Relaxed structures: MgZn2O3

One point defect at a time was put into MgZn2O3: O vacancy (site 2 of 6); Mg vacancy (site 2 of 2). The perfect cell has 24 atoms. Its lattice was held, and the atoms relaxed.

MgZn2O3 (Pm), relaxed in r2SCAN+D3(BJ):
{"group": "Pm", "cell": {"a": 5.538, "b": 3.222, "c": 7.856, "beta": 90.48}, "sites": [["Mg", "1a", 0.3341, 0, 0.6659], ["Mg", "1a", 0.9978, 0, 0], ["O", "1a", 0.0003, 0, 0.249], ["O", "1a", 0.3297, 0, 0.9152], ["O", "1a", 0.6665, 0, 0.5839], ["O", "1b", 0.1703, 0.5, 0.5849], ["O", "1b", 0.4996, 0.5, 0.2498], ["O", "1b", 0.8345, 0.5, 0.9176], ["Zn", "1a", 0.6676, 0, 0.3338], ["Zn", "1b", 0.165, 0.5, 0.3351], ["Zn", "1b", 0.499, 0.5, 0.9986], ["Zn", "1b", 0.8355, 0.5, 0.6662]]}

A neutral O vacancy (site 2 of 6) in MgZn2O3 (Pm), 24-atom cell, relaxed in r2SCAN:
23
Lattice="5.558 -3.2324 0.0221 -5.558 -3.2324 -0.0221 -0.0313 -3.2324 -7.883" pbc="T T T"
Zn 2.743 -8.07 -7.845
Zn 2.743 -4.859 -7.845
O -0.046 -3.232 -5.951
O -0.019 -6.465 -5.93
O 2.702 -4.889 -5.854
O -2.856 -4.808 -5.876
Zn -0.963 -4.85 -5.269
Zn 4.595 -4.847 -5.247
Zn 1.794 -3.232 -5.235
Zn 1.762 -6.465 -4.988
O -0.952 -4.865 -3.283
O 4.606 -4.832 -3.261
O 1.791 -3.232 -3.259
Zn -4.579 -4.682 -2.756
Zn 0.979 -5.015 -2.734
Mg -1.75 -3.232 -2.598
Mg 3.653 -3.232 -2.613
O 0.94 -4.868 -0.726
O 0.94 -1.597 -0.726
O -1.824 -3.232 -0.644
O 3.712 -3.232 -0.646
Mg 0.017 -6.465 -0.036
Mg 0.067 -3.232 -0.028

A neutral O vacancy (site 2 of 6) in MgZn2O3 (Pm), 24-atom cell, relaxed in PBEsol:
23
Lattice="5.5519 -3.2362 0.0291 -5.5519 -3.2362 -0.0291 -0.0411 -3.2362 -7.8815" pbc="T T T"
Zn -2.818 -4.845 -7.868
Zn 2.734 -4.864 -7.839
O -0.024 -6.472 -5.922
O -2.86 -4.813 -5.877
O -0.053 -3.236 -5.944
O 2.692 -4.896 -5.848
Zn -0.968 -4.855 -5.267
Zn 4.584 -4.853 -5.238
Zn 1.787 -3.236 -5.232
Zn 1.753 -6.472 -4.982
O -0.954 -4.871 -3.285
O 4.598 -4.838 -3.256
O 1.778 -3.236 -3.26
Zn -4.582 -4.692 -2.764
Zn 0.97 -5.016 -2.735
Mg -1.771 -3.236 -2.606
Mg 3.642 -3.236 -2.609
O 0.947 -4.874 -0.731
O 0.947 -1.598 -0.731
O -1.825 -3.236 -0.642
O 3.706 -3.236 -0.636
Mg 0.023 -6.472 -0.036
Mg 0.072 -3.236 -0.029

A neutral O vacancy (site 2 of 6) in MgZn2O3 (Pm), 24-atom cell, relaxed in r2SCAN+D3(BJ):
23
Lattice="5.5376 -3.222 0.0234 -5.5376 -3.222 -0.0234 -0.0331 -3.222 -7.8556" pbc="T T T"
Zn 2.731 -8.044 -7.815
Zn 2.731 -4.844 -7.815
O -0.017 -6.444 -5.912
O -2.849 -4.79 -5.853
O -0.048 -3.222 -5.932
O 2.689 -4.876 -5.83
Zn -0.96 -4.835 -5.252
Zn 4.577 -4.831 -5.228
Zn 1.786 -3.222 -5.215
Zn 1.753 -6.444 -4.959
O -0.95 -4.851 -3.271
O 4.588 -4.816 -3.248
O 1.78 -3.222 -3.245
Zn -4.559 -4.659 -2.751
Zn 0.978 -5.007 -2.728
Mg -1.749 -3.222 -2.591
Mg 3.637 -3.222 -2.603
O 0.938 -4.853 -0.727
O 0.938 -1.591 -0.727
O -1.818 -3.222 -0.641
O 3.698 -3.222 -0.642
Mg 0.018 -6.444 -0.038
Mg 0.069 -3.222 -0.032

A neutral Mg vacancy (site 2 of 2) in MgZn2O3 (Pm), 24-atom cell, spin-polarized, relaxed in r2SCAN:
23
Lattice="5.558 -3.2324 0.0221 -5.558 -3.2324 -0.0221 -0.0313 -3.2324 -7.883" pbc="T T T"
O -0.005 -6.465 -5.972
O 2.752 -4.853 -5.882
O -2.806 -4.844 -5.904
O -0.026 -3.232 -5.922
Zn -0.934 -8.071 -5.264
Zn -0.934 -4.859 -5.264
Zn 1.827 -6.465 -5.241
Zn 1.822 -3.232 -5.239
O -0.834 -5.038 -3.355
O 1.71 -6.465 -3.321
O 4.724 -4.659 -3.333
O 1.829 -3.232 -3.267
Zn 0.925 -4.845 -2.613
Mg 3.642 -3.232 -2.56
Zn 0.925 -1.62 -2.613
O 0.913 -4.853 -0.654
O 0.913 -1.612 -0.654
O 3.698 -3.232 -0.614
O -1.871 -3.232 -0.479
Mg 0.008 -3.232 -0.058
Zn -2.788 -4.836 -0.022
Mg -5.556 -3.232 -0.026
Zn -2.788 -1.629 -0.022

A neutral Mg vacancy (site 2 of 2) in MgZn2O3 (Pm), 24-atom cell, spin-polarized, relaxed in PBEsol:
23
Lattice="5.5519 -3.2362 0.0291 -5.5519 -3.2362 -0.0291 -0.0411 -3.2362 -7.8815" pbc="T T T"
O -0.011 -6.472 -5.964
O 2.741 -4.862 -5.877
O -2.811 -4.847 -5.906
O -0.034 -3.236 -5.922
Zn -0.938 -8.083 -5.247
Zn 1.819 -6.472 -5.221
Zn -0.938 -4.862 -5.247
Zn 1.813 -3.236 -5.237
O -0.847 -5.025 -3.352
O 1.725 -6.472 -3.313
O 4.705 -4.683 -3.323
O 1.811 -3.236 -3.272
Zn -4.641 -4.847 -2.661
Zn 0.911 -4.862 -2.632
Mg 3.636 -3.236 -2.567
O 0.921 -4.859 -0.667
O 0.921 -1.613 -0.667
O 3.688 -3.236 -0.608
O -1.872 -3.236 -0.454
Mg 0.018 -3.236 -0.062
Zn -2.784 -4.843 -0.026
Mg -5.545 -3.236 -0.039
Zn -2.784 -1.629 -0.026

A neutral Mg vacancy (site 2 of 2) in MgZn2O3 (Pm), 24-atom cell, spin-polarized, relaxed in r2SCAN+D3(BJ):
23
Lattice="5.5376 -3.222 0.0234 -5.5376 -3.222 -0.0234 -0.0331 -3.222 -7.8556" pbc="T T T"
O -0.01 -6.444 -5.949
O -2.797 -4.829 -5.889
O 2.741 -4.838 -5.865
O -0.028 -3.222 -5.901
Zn -0.935 -8.048 -5.24
Zn 1.819 -6.444 -5.222
Zn -0.935 -4.841 -5.24
Zn 1.815 -3.222 -5.221
O 1.711 -6.444 -3.306
O -0.838 -5.008 -3.336
O 4.699 -4.658 -3.312
O 1.824 -3.222 -3.256
Zn 0.921 -4.83 -2.605
Mg 3.631 -3.222 -2.551
Zn 0.921 -1.615 -2.605
O 0.909 -4.837 -0.651
O 0.909 -1.607 -0.651
O 3.686 -3.222 -0.611
O -1.863 -3.222 -0.496
Mg 0.007 -3.222 -0.058
Zn -2.775 -4.819 -0.027
Mg -5.534 -3.222 -0.026
Zn -2.775 -1.625 -0.027
